Relaxed structures: ZrMoS4

In ZrMoS4, every Zr atom was replaced by Ti, Sn or Hf. Each began in the structure of ZrMoS4, and the atoms and the lattice relaxed within its symmetry.

TiMoS4 (P-6m2), held on the lattice of ZrMoS4, relaxed in PBE+D3(BJ) (GPAW):
{"group": "P-6m2", "cell": {"a": 3.334, "c": 12.0}, "sites": [["Mo", "1c", "1/3", "2/3", 0], ["S", "2g", 0, 0, 0.1258], ["S", "2h", "1/3", "2/3", 0.3748], ["Ti", "1b", 0, 0, 0.5]]}
